Relaxed structures: CrRuIr6

In CrRuIr6, one Ru atom in 4 was replaced by Co, Ni or Ag. All runs used one cell of 32 atoms, in which the atoms and the lattice relaxed.

Co substituting for Ru in CrRuIr6 (P4/mmm), 1 in 4, spin-polarized, relaxed in r2SCAN:
{"group": "I4/mmm", "cell": {"a": 7.626, "c": 15.266}, "sites": [["Co", "2b", 0, 0, 0.5], ["Cr", "4c", 0, 0.5, 0], ["Cr", "4d", 0, 0.5, 0.25], ["Ir", "8f", 0.25, 0.25, 0.25], ["Ir", "8h", 0.2491, 0.2491, 0], ["Ir", "16n", 0, 0.2498, 0.1251], ["Ir", "16n", 0, 0.2501, 0.3746], ["Ru", "2a", 0, 0, 0], ["Ru", "4e", 0, 0, 0.251]]}

Co substituting for Ru in CrRuIr6 (P4/mmm), 1 in 4, spin-polarized, relaxed in PBEsol (doubtful):
{"group": "I4/mmm", "cell": {"a": 7.573, "c": 15.146}, "sites": [["Co", "2b", 0, 0, 0.5], ["Cr", "4c", 0, 0.5, 0], ["Cr", "4d", 0, 0.5, 0.25], ["Ir", "8f", 0.25, 0.25, 0.25], ["Ir", "8h", 0.2492, 0.2492, 0.5], ["Ir", "16n", 0, 0.2521, 0.3751], ["Ir", "16n", 0, 0.2524, 0.125], ["Ru", "2a", 0, 0, 0], ["Ru", "4e", 0, 0, 0.2506]]}

Ni substituting for Ru in CrRuIr6 (P4/mmm), 1 in 4, spin-polarized, relaxed in r2SCAN (doubtful):
{"group": "I4/mmm", "cell": {"a": 7.624, "c": 15.266}, "sites": [["Cr", "4c", 0, 0.5, 0], ["Cr", "4d", 0, 0.5, 0.25], ["Ir", "8f", 0.25, 0.25, 0.25], ["Ir", "8h", 0.2494, 0.2494, 0], ["Ir", "16n", 0, 0.2497, 0.125], ["Ir", "16n", 0, 0.2499, 0.3746], ["Ni", "2b", 0, 0, 0.5], ["Ru", "2a", 0, 0, 0], ["Ru", "4e", 0, 0, 0.251]]}

Ni substituting for Ru in CrRuIr6 (P4/mmm), 1 in 4, spin-polarized, relaxed in PBEsol (doubtful):
{"group": "I4/mmm", "cell": {"a": 7.573, "c": 15.141}, "sites": [["Cr", "4c", 0, 0.5, 0], ["Cr", "4d", 0, 0.5, 0.25], ["Ir", "8f", 0.25, 0.25, 0.25], ["Ir", "8h", 0.2498, 0.2498, 0], ["Ir", "16n", 0, 0.2523, 0.125], ["Ir", "16n", 0, 0.2528, 0.3747], ["Ni", "2b", 0, 0, 0.5], ["Ru", "2a", 0, 0, 0], ["Ru", "4e", 0, 0, 0.251]]}

Ag substituting for Ru in CrRuIr6 (P4/mmm), 1 in 4, spin-polarized, relaxed in r2SCAN:
{"group": "I4/mmm", "cell": {"a": 7.653, "c": 15.321}, "sites": [["Ag", "2b", 0, 0, 0.5], ["Cr", "4c", 0, 0.5, 0], ["Cr", "4d", 0, 0.5, 0.25], ["Ir", "8f", 0.25, 0.25, 0.25], ["Ir", "8h", 0.2448, 0.2448, 0], ["Ir", "16n", 0, 0.2495, 0.1253], ["Ir", "16n", 0, 0.2549, 0.3719], ["Ru", "2a", 0, 0, 0], ["Ru", "4e", 0, 0, 0.2517]]}

Ag substituting for Ru in CrRuIr6 (P4/mmm), 1 in 4, spin-polarized, relaxed in PBEsol (doubtful):
{"group": "I4/mmm", "cell": {"a": 7.607, "c": 15.182}, "sites": [["Ag", "2b", 0, 0, 0.5], ["Cr", "4c", 0, 0.5, 0], ["Cr", "4d", 0, 0.5, 0.25], ["Ir", "8f", 0.25, 0.25, 0.25], ["Ir", "8h", 0.2452, 0.2452, 0], ["Ir", "16n", 0, 0.2517, 0.1252], ["Ir", "16n", 0, 0.2581, 0.3723], ["Ru", "2a", 0, 0, 0], ["Ru", "4e", 0, 0, 0.2519]]}
